Relaxed structures: Sb2SSe2

In Sb2SSe2, a fraction x of the Sb atoms was replaced by As. Every composition used one cell of 15 atoms with 6 of these sites, and the atoms and the lattice relaxed.

Sb2SSe2 (C2/m), relaxed in r2SCAN+D4 (VASP):
{"group": "C2/m", "cell": {"a": 6.896, "b": 3.983, "c": 9.842, "beta": 103.49}, "sites": [["S", "2a", 0, 0, 0], ["Sb", "4i", 0.1056, 0.5, 0.8165], ["Se", "4i", 0.2178, 0, 0.6532]]}

Sb4As2S3Se6 (P-1), relaxed in rev-vdW-DF2 (VASP) (doubtful: two programs disagree under rev-vdW-DF2):
{"group": "P-1", "cell": {"a": 6.812, "b": 6.815, "c": 9.614, "alpha": 76.36, "beta": 83.2, "gamma": 60.07}, "sites": [["As", "2i", 0.3338, 0.7334, 0.7985], ["S", "1a", 0, 0, 0], ["S", "2i", 0.3368, 0.3301, 0.0005], ["Sb", "2i", 0, 0.6073, 0.1799], ["Sb", "2i", 0.3326, 0.941, 0.1794], ["Se", "2i", 0.0226, 0.7804, 0.6472], ["Se", "2i", 0.3306, 0.0981, 0.6476], ["Se", "2i", 0.3524, 0.5265, 0.3534]]}

SbAsSSe2 (Cm), relaxed in rev-vdW-DF2 (VASP):
{"group": "Cm", "cell": {"a": 6.741, "b": 11.682, "c": 9.558, "beta": 103.56}, "sites": [["As", "2a", 0.3993, 0, 0.1982], ["As", "4b", 0.1031, 0.1669, 0.8087], ["S", "2a", 0.4977, 0.5, 0.9954], ["S", "4b", 0.4989, 0.1652, 0.9957], ["Sb", "2a", 0.1081, 0.5, 0.8225], ["Sb", "4b", 0.3918, 0.3332, 0.1775], ["Se", "2a", 0.1881, 0, 0.6529], ["Se", "2a", 0.2635, 0.5, 0.3531], ["Se", "4b", 0.2329, 0.3186, 0.6529], ["Se", "4b", 0.2949, 0.156, 0.354]]}

SbAsSSe2 (Cm), relaxed in r2SCAN+D4 (VASP):
{"group": "Cm", "cell": {"a": 6.745, "b": 11.619, "c": 9.843, "beta": 103.19}, "sites": [["As", "2a", 0.3989, 0, 0.2054], ["As", "4b", 0.1025, 0.1662, 0.8028], ["S", "2a", 0.4829, 0.5, 0.9962], ["S", "4b", 0.0092, 0.3367, 0.998], ["Sb", "2a", 0.1145, 0.5, 0.8416], ["Sb", "4b", 0.385, 0.3322, 0.1708], ["Se", "2a", 0.18, 0, 0.6593], ["Se", "2a", 0.2597, 0.5, 0.34], ["Se", "4b", 0.2433, 0.3139, 0.6622], ["Se", "4b", 0.292, 0.1556, 0.3449]]}

SbAs5S3Se6 (Cm), relaxed in rev-vdW-DF2 (VASP):
{"group": "Cm", "cell": {"a": 6.572, "b": 11.383, "c": 9.482, "beta": 103.32}, "sites": [["As", "2a", 0.2279, 0.5, 0.1819], ["As", "4b", 0.2267, 0.1663, 0.1817], ["As", "4b", 0.4384, 0.1667, 0.815], ["S", "2a", 0.3373, 0, 0.0052], ["S", "4b", 0.3341, 0.3307, 0.005], ["Sb", "2a", 0.4427, 0.5, 0.8282], ["Se", "2a", 0.0272, 0.5, 0.6522], ["Se", "2a", 0.1113, 0, 0.342], ["Se", "4b", 0.0631, 0.1786, 0.6526], ["Se", "4b", 0.1146, 0.3345, 0.341]]}

As2SSe2 (C2/m), relaxed in r2SCAN+D3(BJ) (VASP):
{"group": "C2/m", "cell": {"a": 6.426, "b": 3.711, "c": 9.473, "beta": 103.04}, "sites": [["As", "4i", 0.1079, 0.5, 0.8232], ["S", "2a", 0, 0, 0], ["Se", "4i", 0.2215, 0, 0.6639]]}

As2SSe2 (C2/m), relaxed in rev-vdW-DF2 (VASP):
{"group": "C2/m", "cell": {"a": 6.49, "b": 3.748, "c": 9.397, "beta": 103.27}, "sites": [["As", "4i", 0.107, 0.5, 0.8205], ["S", "2a", 0, 0, 0], ["Se", "4i", 0.2194, 0, 0.6571]]}

As2SSe2 (C2/m), relaxed in r2SCAN+D4 (VASP):
{"group": "C2/m", "cell": {"a": 6.434, "b": 3.715, "c": 9.537, "beta": 102.99}, "sites": [["As", "4i", 0.1081, 0.5, 0.8242], ["S", "2a", 0, 0, 0], ["Se", "4i", 0.2221, 0, 0.6659]]}
